Crystal record: FeReO3F2 (Cmcm)

The starting structure is that of CuWO3F2 (P21/m), with Cu replaced by Fe, and W replaced by Re.

VASP relaxed the atoms and the lattice in PBE+U, with PBE PAW potentials (O, F, Fe_pv, Re), a 520 eV cutoff, Gaussian smearing of 0.05 eV, U = 5.3 eV on Fe d and 6×2×6 k-points along the computed cell's own vectors. r2SCAN was run once at that geometry, with no U, from the same starting spins. The spins are collinear and spin–orbit coupling is left out, so no moment has an orbital part. An atom's moment is the part within a sphere round it, so the atoms' moments needn't add up to the cell's. In a test, such moments on V to Ni lay typically 0.2 to 0.4 μB from measured ordered moments. In a test, a search of spin orders like the one below ended with antiparallel spins for three in four known antiferromagnets, and with parallel ones for seven in eight ferromagnets.

Computing times, on virtual CPUs of a shared server
Method | k-points | Work | Runs | Total CPU time
PBE+U (VASP) | 6×2×6 | 1 cell of 14 atoms, relaxed | 16 | 55 h
r2SCAN (VASP) | 6×2×6 | 1 cell of 14 atoms, fixed geometry | 1 | 1.8 h
A total includes any relaxation, mostly from another method's geometry, and further runs for band edges, spin states, other properties or references, whose cells and meshes can differ.

In a metal, r2SCAN tends to overstate moments. The PBE+U formation energy is against the pure elements, each relaxed by the same method but with no U on Fe. It includes the fitted corrections of Wang et al. (2021) that the Materials Project uses: −0.687 eV for each O, −0.462 eV for each F and −2.256 eV for each Fe. In a test on known compounds, such values lay typically 0.05 eV per atom from measured enthalpies, and over 0.18 in one case of ten. It doesn't show whether the crystal is stable against other compounds.

The crystal is orthorhombic (Cmcm). Its 14-atom cell in fractional coordinates:
a, b, c = 3.748, 9.846, 5.446 Å; α, β, γ = 90°, 110.13°, 90°
O 0.1607 0.6097 0.8214
O 0.8393 0.3903 0.1786
O 0.8393 0.1097 0.1786
O 0.209 0.25 0.9179
O 0.791 0.75 0.0821
O 0.1607 0.8903 0.8214
F 0.4306 0.8859 0.3611
F 0.5694 0.1141 0.6389
F 0.5694 0.3859 0.6389
F 0.4306 0.6141 0.3611
Fe 0 0.5 0.5
Fe 0 0 0.5
Re 0.7284 0.25 0.9567
Re 0.2716 0.75 0.0433

Spin moments in μB, in the same order of atoms:
PBE+U: −0.09 −0.09 −0.09 0.02 0.02 −0.09 0.02 0.02 0.02 0.02 3.73 3.73 −0.62 −0.62
r2SCAN: 0.05 0.05 0.05 0.02 0.02 0.05 0.04 0.04 0.04 0.04 3.66 3.66 −0.05 −0.05

Property | Method and value
Net spin moment of the 14-atom cell | PBE+U gives 6.00 μB, r2SCAN gives 7.82 μB
Formation energy | PBE+U gives −2.167 eV/atom
Volume | PBE+U gives 13.48 Å³ per atom

In PBE+U the state given has antiparallel spins that don't cancel, and no gap or one of under 0.1 eV. Its spins started with sizes of 5 μB on Fe and 1 μB on Re. The crystal was first relaxed from a start with parallel spins, and two other patterns of signs were then tried at that geometry. The first state is the one given. The nearest other had antiparallel spins that cancel, and lay 44 meV per atom of Fe or Re above it. An order that wasn't tried may lie lower. The relaxation kept the symmetry of the atoms and their starting spins. Any distortions of under 0.02 Å were then averaged out. The crystal started in the space group P21/m and ended in Cmcm. r2SCAN reached another spin state than PBE+U did.